Relaxed structures: W3MoO12

Biaxial strain was applied to W3MoO12 in the (110) plane. Positive strain is tensile. Indices refer to the conventional cell of the ordered crystal (I4mm). On the tetragonal axes of the simpler crystal in which Mo and W aren't told apart, (110) is of the type {100}. The atoms and the rest of the lattice relaxed, so that the only stress is the imposed one.

W3MoO12 (I4mm), unstable to distortion according to a learned potential, relaxed in HSE06 (VASP):
{"group": "I4mm", "cell": {"a": 7.468, "c": 7.99}, "sites": [["Mo", "2a", 0, 0, 0.7126], ["O", "2a", 0, 0, 0.5], ["O", "2a", 0, 0, 0.9971], ["O", "4b", 0, 0.5, 0.003], ["O", "8d", 0, 0.2492, 0.7492], ["O", "8d", 0, 0.2498, 0.2509], ["W", "2a", 0, 0, 0.2127], ["W", "4b", 0, 0.5, 0.2856]]}

W3MoO12 (I4mm), -2% biaxial strain in the (110) plane, relaxed in HSE06 (VASP):
{"group": "Fmm2", "cell": {"a": 10.35, "b": 10.731, "c": 7.828}, "sites": [["Mo", "4a", 0, 0, 0.2859], ["O", "4a", 0, 0, 0.0061], ["O", "4a", 0, 0, 0.5036], ["O", "8b", 0.25, 0.25, 0.4937], ["O", "16e", 0.1245, 0.1245, 0.2507], ["O", "16e", 0.1249, 0.1249, 0.749], ["W", "4a", 0, 0, 0.7855], ["W", "8b", 0.25, 0.25, 0.2163]]}

W3MoO12 (I4mm), -2% biaxial strain in the (110) plane, relaxed in PBEsol (VASP):
{"group": "Fmm2", "cell": {"a": 10.428, "b": 10.83, "c": 7.719}, "sites": [["Mo", "4a", 0, 0, 0.719], ["O", "4a", 0, 0, 0.4937], ["O", "4a", 0, 0, 0.992], ["O", "8b", 0.25, 0.25, 0.0084], ["O", "16e", 0.1246, 0.1246, 0.7495], ["O", "16e", 0.1249, 0.1249, 0.2511], ["W", "4a", 0, 0, 0.2196], ["W", "8b", 0.25, 0.25, 0.2782]]}

W3MoO12 (I4mm), -2% biaxial strain in the (110) plane, relaxed in r2SCAN (VASP):
{"group": "Fmm2", "cell": {"a": 10.41, "b": 10.802, "c": 7.801}, "sites": [["Mo", "4a", 0, 0, 0.2844], ["O", "4a", 0, 0, 0.0072], ["O", "4a", 0, 0, 0.5056], ["O", "8b", 0.25, 0.25, 0.4923], ["O", "16e", 0.1246, 0.1246, 0.2507], ["O", "16e", 0.1249, 0.1249, 0.7489], ["W", "4a", 0, 0, 0.7837], ["W", "8b", 0.25, 0.25, 0.218]]}

W3MoO12 (I4mm), -1% biaxial strain in the (110) plane, relaxed in HSE06 (VASP):
{"group": "Fmm2", "cell": {"a": 10.455, "b": 10.644, "c": 7.908}, "sites": [["Mo", "4a", 0, 0, 0.7132], ["O", "4a", 0, 0, 0.4981], ["O", "4a", 0, 0, 0.9955], ["O", "8b", 0.25, 0.25, 0.0047], ["O", "16e", 0.1246, 0.1246, 0.7492], ["O", "16e", 0.1249, 0.1249, 0.2509], ["W", "4a", 0, 0, 0.2135], ["W", "8b", 0.25, 0.25, 0.2848]]}

W3MoO12 (I4mm), -1% biaxial strain in the (110) plane, relaxed in PBEsol (VASP):
{"group": "Fmm2", "cell": {"a": 10.535, "b": 10.733, "c": 7.798}, "sites": [["Mo", "4a", 0, 0, 0.2825], ["O", "4a", 0, 0, 0.0069], ["O", "4a", 0, 0, 0.5053], ["O", "8b", 0.25, 0.25, 0.4926], ["O", "16e", 0.1246, 0.1246, 0.2506], ["O", "16e", 0.1249, 0.1249, 0.749], ["W", "4a", 0, 0, 0.7818], ["W", "8b", 0.25, 0.25, 0.22]]}

W3MoO12 (I4mm), -1% biaxial strain in the (110) plane, relaxed in r2SCAN (VASP):
{"group": "Fmm2", "cell": {"a": 10.516, "b": 10.71, "c": 7.881}, "sites": [["Mo", "4a", 0, 0, 0.7145], ["O", "4a", 0, 0, 0.4957], ["O", "4a", 0, 0, 0.9941], ["O", "8b", 0.25, 0.25, 0.0064], ["O", "16e", 0.1247, 0.1247, 0.7493], ["O", "16e", 0.1249, 0.1249, 0.251], ["W", "4a", 0, 0, 0.2152], ["W", "8b", 0.25, 0.25, 0.2833]]}

W3MoO12 (I4mm), +1% biaxial strain in the (110) plane, relaxed in HSE06 (VASP):
{"group": "Fmm2", "cell": {"a": 10.482, "b": 10.667, "c": 8.068}, "sites": [["Mo", "4a", 0, 0, 0.7122], ["O", "4a", 0, 0, 0.5021], ["O", "4a", 0, 0, 0.9989], ["O", "8b", 0.25, 0.25, 0.0011], ["O", "16e", 0.1246, 0.1246, 0.7492], ["O", "16e", 0.1249, 0.1249, 0.2508], ["W", "4a", 0, 0, 0.2122], ["W", "8b", 0.25, 0.25, 0.2862]]}

W3MoO12 (I4mm), +1% biaxial strain in the (110) plane, relaxed in PBEsol (VASP):
{"group": "Fmm2", "cell": {"a": 10.553, "b": 10.747, "c": 7.955}, "sites": [["Mo", "4a", 0, 0, 0.7153], ["O", "4a", 0, 0, 0.4977], ["O", "4a", 0, 0, 0.9959], ["O", "8b", 0.25, 0.25, 0.0046], ["O", "16e", 0.1246, 0.1246, 0.7493], ["O", "16e", 0.1249, 0.1249, 0.2509], ["W", "4a", 0, 0, 0.216], ["W", "8b", 0.25, 0.25, 0.2826]]}

W3MoO12 (I4mm), +1% biaxial strain in the (110) plane, relaxed in r2SCAN (VASP):
{"group": "Fmm2", "cell": {"a": 10.539, "b": 10.729, "c": 8.04}, "sites": [["Mo", "4a", 0, 0, 0.287], ["O", "4a", 0, 0, 0.0027], ["O", "4a", 0, 0, 0.5009], ["O", "8b", 0.25, 0.25, 0.4968], ["O", "16e", 0.1247, 0.1247, 0.2508], ["O", "16e", 0.1249, 0.1249, 0.7491], ["W", "4a", 0, 0, 0.7865], ["W", "8b", 0.25, 0.25, 0.2147]]}

W3MoO12 (I4mm), +2% biaxial strain in the (110) plane, relaxed in HSE06 (VASP):
{"group": "Fmm2", "cell": {"a": 10.407, "b": 10.772, "c": 8.148}, "sites": [["Mo", "4a", 0, 0, 0.712], ["O", "4a", 0, 0, 0.0008], ["O", "4a", 0, 0, 0.5043], ["O", "8b", 0.25, 0.25, 0.499], ["O", "16e", 0.1247, 0.1247, 0.7492], ["O", "16e", 0.1249, 0.1248, 0.2507], ["W", "4a", 0, 0, 0.2117], ["W", "8b", 0.25, 0.25, 0.2867]]}

W3MoO12 (I4mm), +2% biaxial strain in the (110) plane, relaxed in PBEsol (VASP):
{"group": "Fmm2", "cell": {"a": 10.47, "b": 10.854, "c": 8.034}, "sites": [["Mo", "4a", 0, 0, 0.7146], ["O", "4a", 0, 0, 0.4995], ["O", "4a", 0, 0, 0.9976], ["O", "8b", 0.25, 0.25, 0.0029], ["O", "16e", 0.1247, 0.1247, 0.7492], ["O", "16e", 0.1249, 0.1249, 0.2508], ["W", "4a", 0, 0, 0.2152], ["W", "8b", 0.25, 0.25, 0.2835]]}

W3MoO12 (I4mm), +2% biaxial strain in the (110) plane, relaxed in r2SCAN (VASP):
{"group": "Fmm2", "cell": {"a": 10.46, "b": 10.835, "c": 8.12}, "sites": [["Mo", "4a", 0, 0, 0.2875], ["O", "4a", 0, 0, 0.001], ["O", "4a", 0, 0, 0.4989], ["O", "8b", 0.25, 0.25, 0.4987], ["O", "16e", 0.1248, 0.1248, 0.2509], ["O", "16e", 0.1249, 0.1249, 0.7492], ["W", "4a", 0, 0, 0.7871], ["W", "8b", 0.25, 0.25, 0.214]]}

W3MoO12 (I4mm), +2% biaxial strain in the (110) plane, other dimensions held, relaxed in HSE06 (VASP):
{"group": "Fmm2", "cell": {"a": 10.561, "b": 10.772, "c": 8.148}, "sites": [["Mo", "4a", 0, 0, 0.7138], ["O", "4a", 0, 0, 0.0026], ["O", "4a", 0, 0, 0.5061], ["O", "8b", 0.25, 0.25, 0.4973], ["O", "16e", 0.1247, 0.1247, 0.7492], ["O", "16e", 0.1249, 0.1248, 0.2507], ["W", "4a", 0, 0, 0.2136], ["W", "8b", 0.25, 0.25, 0.2849]]}

W3MoO12 (I4mm), +2% biaxial strain in the (110) plane, other dimensions held, relaxed in PBEsol (VASP):
{"group": "Fmm2", "cell": {"a": 10.641, "b": 10.854, "c": 8.034}, "sites": [["Mo", "4a", 0, 0, 0.7167], ["O", "4a", 0, 0, 0.5014], ["O", "4a", 0, 0, 0.9996], ["O", "8b", 0.25, 0.25, 0.001], ["O", "16e", 0.1247, 0.1247, 0.7492], ["O", "16e", 0.1249, 0.1249, 0.2508], ["W", "4a", 0, 0, 0.2174], ["W", "8b", 0.25, 0.25, 0.2813]]}

W3MoO12 (I4mm), +2% biaxial strain in the (110) plane, other dimensions held, relaxed in r2SCAN (VASP):
{"group": "Fmm2", "cell": {"a": 10.622, "b": 10.835, "c": 8.12}, "sites": [["Mo", "4a", 0, 0, 0.2856], ["O", "4a", 0, 0, 0.4971], ["O", "4a", 0, 0, 0.9991], ["O", "8b", 0.25, 0.25, 0.0005], ["O", "16e", 0.1248, 0.1248, 0.2509], ["O", "16e", 0.1249, 0.1249, 0.7492], ["W", "4a", 0, 0, 0.7851], ["W", "8b", 0.25, 0.25, 0.216]]}
